Crystal record: MgCuP (P63/mmc)

This crystal was derived from CaCuP (P63/mmc) by replacing Ca by Mg.

Our DFT code relaxed the cell in PBEsol, with our DFT code's soft PAW datasets, plane waves to 420 eV, Gaussian smearing of 0.1 eV. A copy was also relaxed with the machine-learned potential PET-OMat-S.

Computing times, on virtual CPUs of a shared Intel Xeon (Granite Rapids) server
Method | k-points | One run
PBEsol (our DFT code) | 12×12×5 | 16 s on 1 CPU
r2SCAN (our DFT code) | 12×12×5 | 22 s on 1 CPU
PET-OMat-S | n/a | under 1 s on 1 CPU
One run is the wall time to compute the 6-atom cell from scratch, at fixed geometry with those k-points, plus any analysis of its bands, orbitals and charges, which differs between methods.

PBEsol: This metal's phonons change too much with the k-mesh or smearing to give. The formation energy's elemental references include orthorhombic P. The plasma energy is the unscreened one, from the bands' slopes on the Fermi surface, which was sampled on a fine grid of its own, and not on the k-mesh. It is not the plasmon's energy, which is shifted by transitions between bands. Among metals that have been measured, Drude fits to optical data mostly come within 10% of such values for simple and noble metals. They are up to about 40% lower for transition metals and their compounds, and lower still for strongly correlated ones. The mean over directions is a root mean square. The product ρλ of resistivity and mean free path follows from the Fermi surface alone, which was sampled on a fine grid of its own, and not on the k-mesh. It assumes one mean free path λ for all electrons, and gives neither ρ nor λ by itself. The smaller it is, the less resistivity a thin film's or wire's surfaces add. As a guide to real films it is rough: among metals that have been measured, fits to resistivity against thickness match it for some, and are larger for most, at times tenfold. The mean over directions is a harmonic one.

Property | PBEsol | PET-OMat-S
Formation energy (eV/atom) | −0.416 | −0.399
Volume per atom (Å³) | 15.30 | 15.65
Drude plasma energy (mean over directions), in eV | 2.23 | n/a
Resistivity times mean free path, ρλ (mean over directions), in 10⁻¹⁶ Ω m² | 51.2 | n/a

It has no band gap in PBEsol, and the states at the Fermi level are mainly Cu d, P p and Cu p. In VASP, PBEsol gives a Drude plasma energy (mean over directions) of 2.08 eV and a resistivity times mean free path, ρλ (mean over directions) of 57.5 × 10⁻¹⁶ Ω m².

A sample of this composition has been made, with a cell that fits Pnma (Mewis, 1979).

At 0 K, PBEsol finds an imaginary vibration in a supercell of 108 atoms, which may only come from too few k-points.

The crystal is hexagonal (P63/mmc). Its primitive cell in POSCAR format:
MgCuP
1.0
3.887 0 0
-1.9435 3.3663 0
0 0 7.0155
P Mg Cu
2 2 2
Direct
0.6667 0.3333 0.75
0.3333 0.6667 0.25
0 0 0.5
0 0 0
0.3333 0.6667 0.75
0.6667 0.3333 0.25